Relaxed structures: AgIn3

In AgIn3, one Ag atom in 6 was replaced by Mn, Co or Ni. All runs used one cell of 24 atoms, in which the atoms and the lattice relaxed.

AgIn3 (P63/mmc), relaxed in PBEsol:
{"group": "P6_3/mmc", "cell": {"a": 8.939, "c": 3.01}, "sites": [["Ag", "2d", "1/3", "2/3", 0.75], ["In", "6h", 0.1764, 0.3527, 0.25]]}

AgIn3 (P63/mmc), relaxed in r2SCAN:
{"group": "P6_3/mmc", "cell": {"a": 9.168, "c": 2.961}, "sites": [["Ag", "2d", "1/3", "2/3", 0.75], ["In", "6h", 0.1764, 0.3529, 0.25]]}

Mn substituting for Ag in AgIn3 (P63/mmc), 1 in 6, spin-polarized, relaxed in PBEsol:
{"group": "P-6m2", "cell": {"a": 8.979, "c": 8.908}, "sites": [["Ag", "1d", "1/3", "2/3", 0.5], ["Ag", "2h", "1/3", "2/3", 0.1685], ["Ag", "2i", "2/3", "1/3", 0.3348], ["In", "3j", 0.1766, 0.3532, 0], ["In", "3k", 0.3515, 0.1758, 0.5], ["In", "6n", 0.1753, 0.3506, 0.3324], ["In", "6n", 0.3595, 0.1797, 0.1664], ["Mn", "1e", "2/3", "1/3", 0]]}

Co substituting for Ag in AgIn3 (P63/mmc), 1 in 6, relaxed in PBEsol:
{"group": "P-6m2", "cell": {"a": 8.833, "c": 9.026}, "sites": [["Ag", "1d", "1/3", "2/3", 0.5], ["Ag", "2h", "1/3", "2/3", 0.163], ["Ag", "2i", "2/3", "1/3", 0.3472], ["Co", "1e", "2/3", "1/3", 0], ["In", "3j", 0.1713, 0.3427, 0], ["In", "3k", 0.34, 0.17, 0.5], ["In", "6n", 0.1756, 0.3512, 0.3289], ["In", "6n", 0.3799, 0.19, 0.1611]]}

Ni substituting for Ag in AgIn3 (P63/mmc), 1 in 6, relaxed in PBEsol:
{"group": "P-6m2", "cell": {"a": 8.809, "c": 9.094}, "sites": [["Ag", "1d", "1/3", "2/3", 0.5], ["Ag", "2h", "1/3", "2/3", 0.162], ["Ag", "2i", "2/3", "1/3", 0.3473], ["In", "3j", 0.1715, 0.3429, 0], ["In", "3k", 0.34, 0.17, 0.5], ["In", "6n", 0.176, 0.352, 0.3294], ["In", "6n", 0.378, 0.189, 0.1617], ["Ni", "1e", "2/3", "1/3", 0]]}

Ni substituting for Ag in AgIn3 (P63/mmc), 1 in 6, relaxed in r2SCAN:
{"group": "P-6m2", "cell": {"a": 9.013, "c": 8.952}, "sites": [["Ag", "1d", "1/3", "2/3", 0.5], ["Ag", "2h", "1/3", "2/3", 0.1645], ["Ag", "2i", "2/3", "1/3", 0.3438], ["In", "3j", 0.1727, 0.3454, 0], ["In", "3k", 0.3419, 0.1709, 0.5], ["In", "6n", 0.1755, 0.3511, 0.3306], ["In", "6n", 0.3765, 0.1882, 0.1621], ["Ni", "1e", "2/3", "1/3", 0]]}
